Crystal record: CrMn3O8 (P63mc)

The starting structure is Materials Project mp-773120.

Method
VASP relaxed the atoms and the lattice in PBE+U, with PBE PAW potentials (O, Cr_pv, Mn_pv), a 520 eV cutoff, Gaussian smearing of 0.05 eV, U = 3.7 eV on Cr d, U = 3.9 eV on Mn d and 5×5×3 k-points along the computed cell's own vectors. r2SCAN was run once at that geometry, with no U, from the same starting spins. Its potential for Cr has the 3p shell in the core. The spins are collinear and spin–orbit coupling is left out, so no moment has an orbital part. An atom's moment is the part within a sphere round it, so the atoms' moments needn't add up to the cell's. In a test, such moments on V to Ni lay typically 0.2 to 0.4 μB from measured ordered moments. In a test, a search of spin orders like the one below ended with antiparallel spins for three in four known antiferromagnets, and with parallel ones for seven in eight ferromagnets.

Computing times, on virtual CPUs of a shared server
Method | k-points | Work | Runs | Total CPU time
PBE+U (VASP) | 5×5×3 | 1 cell of 24 atoms, relaxed | 4 | 1.7 h
r2SCAN (VASP) | 5×5×3 | 1 cell of 24 atoms, fixed geometry | 1 | 50 min
A total includes any relaxation, mostly from another method's geometry, and further runs for band edges, spin states, other properties or references, whose cells and meshes can differ.

The PBE+U formation energy is against the pure elements, each relaxed by the same method but with no U on Cr or Mn. It includes the fitted corrections of Wang et al. (2021) that the Materials Project uses: −0.687 eV for each O, −1.999 eV for each Cr and −1.668 eV for each Mn. In a test on known compounds, such values lay typically 0.05 eV per atom from measured enthalpies, and over 0.18 in one case of ten. It doesn't show whether the crystal is stable against other compounds.

Structure
The crystal is hexagonal, P63mc (No. 186), with a = 5.776 Å, c = 8.881 Å. These and the sites are of the conventional cell, and the computed one has 24 atoms.

Element | Site | Position | Spin moment in PBE+U (μB) | Spin moment in r2SCAN (μB)
O | 6c | 0.3358, 0.1679, 0.1007 | −0.10 | −0.02
O | 6c | 0.0428, 0.5214, 0.3381 | −0.17 | −0.08
O | 2b | 1/3, 2/3, 0.1017 | −0.12 | −0.02
O | 2a | 0, 0, 0.3161 | −0.09 | 0.01
Cr | 2b | 1/3, 2/3, 0.4907 | 2.32 | 2.23
Mn | 6c | 0.1680, 0.3360, 0.2110 | 3.20 | 2.96

Results
Net spin moment of the 24-atom cell: PBE+U gives 22.00 μB, r2SCAN gives 22.00 μB
Formation energy: PBE+U gives −1.828 eV/atom
Volume: PBE+U gives 10.69 Å³ per atom

In PBE+U the state given has parallel spins, and a gap at the computed k-points. Its spins started with sizes of 4 μB on Cr and 5 μB on Mn. The crystal was first relaxed from a start with parallel spins, and two other patterns of signs were then tried at that geometry. The first state is the one given. The nearest other had antiparallel spins that don't cancel, with a net moment of 14.00 μB for this cell, and lay 35 meV per atom of Cr or Mn above it. An order that wasn't tried may lie lower. The relaxation kept the symmetry of the atoms and their starting spins. Any distortions of under 0.02 Å were then averaged out.